Relaxed structures: Pb3ZrSn2O9

Biaxial strain was applied to Pb3ZrSn2O9 in the (001) plane. Positive strain is tensile. Indices refer to the conventional cell of the ordered crystal (Pmm2). On the tetragonal axes of the simpler crystal in which Sn and Zr aren't told apart, (001) is of the type {001}. The atoms and the rest of the lattice relaxed, so that the only stress is the imposed one.

Pb3ZrSn2O9 (Pmm2), -0.5% biaxial strain in the (001) plane, relaxed in r2SCAN:
{"group": "Pmm2", "cell": {"a": 4.087, "b": 12.216, "c": 4.192}, "sites": [["O", "1b", 0, 0.5, 0.4856], ["O", "1c", 0.5, 0, 0.489], ["O", "1d", 0.5, 0.5, 0.0315], ["O", "2g", 0, 0.1652, 0.4916], ["O", "2h", 0.5, 0.1658, 0.033], ["O", "2h", 0.5, 0.3298, 0.4982], ["Pb", "1a", 0, 0, 0.1134], ["Pb", "2g", 0, 0.3298, 0.1208], ["Sn", "2h", 0.5, 0.1651, 0.5517], ["Zr", "1d", 0.5, 0.5, 0.5606]]}

Pb3ZrSn2O9 (Pmm2), -0.5% biaxial strain in the (001) plane, relaxed in PBEsol:
{"group": "Pmm2", "cell": {"a": 4.076, "b": 12.179, "c": 4.194}, "sites": [["O", "1b", 0, 0.5, 0.4853], ["O", "1c", 0.5, 0, 0.4835], ["O", "1d", 0.5, 0.5, 0.033], ["O", "2g", 0, 0.1652, 0.4879], ["O", "2h", 0.5, 0.1672, 0.0346], ["O", "2h", 0.5, 0.3307, 0.4991], ["Pb", "1a", 0, 0, 0.1149], ["Pb", "2g", 0, 0.3306, 0.12], ["Sn", "2h", 0.5, 0.1656, 0.5542], ["Zr", "1d", 0.5, 0.5, 0.5622]]}

Pb3ZrSn2O9 (Pmm2), +0.5% biaxial strain in the (001) plane, relaxed in r2SCAN:
{"group": "Pmm2", "cell": {"a": 4.128, "b": 12.338, "c": 4.155}, "sites": [["O", "1b", 0, 0.5, 0.4887], ["O", "1c", 0.5, 0, 0.4904], ["O", "1d", 0.5, 0.5, 0.0311], ["O", "2g", 0, 0.1653, 0.4922], ["O", "2h", 0.5, 0.1658, 0.0327], ["O", "2h", 0.5, 0.3298, 0.499], ["Pb", "1a", 0, 0, 0.1157], ["Pb", "2g", 0, 0.3297, 0.1229], ["Sn", "2h", 0.5, 0.1652, 0.5477], ["Zr", "1d", 0.5, 0.5, 0.5557]]}

Pb3ZrSn2O9 (Pmm2), +0.5% biaxial strain in the (001) plane, relaxed in PBEsol:
{"group": "Pmm2", "cell": {"a": 4.117, "b": 12.302, "c": 4.155}, "sites": [["O", "1b", 0, 0.5, 0.4884], ["O", "1c", 0.5, 0, 0.4853], ["O", "1d", 0.5, 0.5, 0.0324], ["O", "2g", 0, 0.1654, 0.489], ["O", "2h", 0.5, 0.1673, 0.0342], ["O", "2h", 0.5, 0.3307, 0.5001], ["Pb", "1a", 0, 0, 0.1174], ["Pb", "2g", 0, 0.3306, 0.1219], ["Sn", "2h", 0.5, 0.1657, 0.5499], ["Zr", "1d", 0.5, 0.5, 0.5569]]}

Pb3ZrSn2O9 (Pmm2), +1% biaxial strain in the (001) plane, relaxed in r2SCAN:
{"group": "Pmm2", "cell": {"a": 4.149, "b": 12.4, "c": 4.139}, "sites": [["O", "1b", 0, 0.5, 0.49], ["O", "1c", 0.5, 0, 0.4907], ["O", "1d", 0.5, 0.5, 0.0308], ["O", "2g", 0, 0.1654, 0.4923], ["O", "2h", 0.5, 0.1657, 0.0324], ["O", "2h", 0.5, 0.3297, 0.499], ["Pb", "1a", 0, 0, 0.1172], ["Pb", "2g", 0, 0.3296, 0.1244], ["Sn", "2h", 0.5, 0.1652, 0.5461], ["Zr", "1d", 0.5, 0.5, 0.5536]]}

Pb3ZrSn2O9 (Pmm2), +1% biaxial strain in the (001) plane, relaxed in PBEsol:
{"group": "Pmm2", "cell": {"a": 4.137, "b": 12.363, "c": 4.139}, "sites": [["O", "1b", 0, 0.5, 0.4897], ["O", "1c", 0.5, 0, 0.4858], ["O", "1d", 0.5, 0.5, 0.032], ["O", "2g", 0, 0.1654, 0.4892], ["O", "2h", 0.5, 0.1673, 0.0339], ["O", "2h", 0.5, 0.3307, 0.5002], ["Pb", "1a", 0, 0, 0.119], ["Pb", "2g", 0, 0.3305, 0.1233], ["Sn", "2h", 0.5, 0.1658, 0.5481], ["Zr", "1d", 0.5, 0.5, 0.5547]]}

Pb3ZrSn2O9 (Pmm2), +1% biaxial strain in the (001) plane, other dimensions held, relaxed in r2SCAN:
{"group": "Pmm2", "cell": {"a": 4.149, "b": 12.4, "c": 4.172}, "sites": [["O", "1b", 0, 0.5, 0.4888], ["O", "1c", 0.5, 0, 0.4892], ["O", "1d", 0.5, 0.5, 0.0293], ["O", "2g", 0, 0.1653, 0.491], ["O", "2h", 0.5, 0.1658, 0.0317], ["O", "2h", 0.5, 0.3297, 0.4978], ["Pb", "1a", 0, 0, 0.1191], ["Pb", "2g", 0, 0.3296, 0.1265], ["Sn", "2h", 0.5, 0.1652, 0.5475], ["Zr", "1d", 0.5, 0.5, 0.5554]]}

Pb3ZrSn2O9 (Pmm2), +1% biaxial strain in the (001) plane, other dimensions held, relaxed in PBEsol:
{"group": "Pmm2", "cell": {"a": 4.137, "b": 12.363, "c": 4.174}, "sites": [["O", "1b", 0, 0.5, 0.4886], ["O", "1c", 0.5, 0, 0.4842], ["O", "1d", 0.5, 0.5, 0.0305], ["O", "2g", 0, 0.1654, 0.4877], ["O", "2h", 0.5, 0.1674, 0.0332], ["O", "2h", 0.5, 0.3307, 0.4989], ["Pb", "1a", 0, 0, 0.121], ["Pb", "2g", 0, 0.3305, 0.1255], ["Sn", "2h", 0.5, 0.1658, 0.5496], ["Zr", "1d", 0.5, 0.5, 0.5565]]}
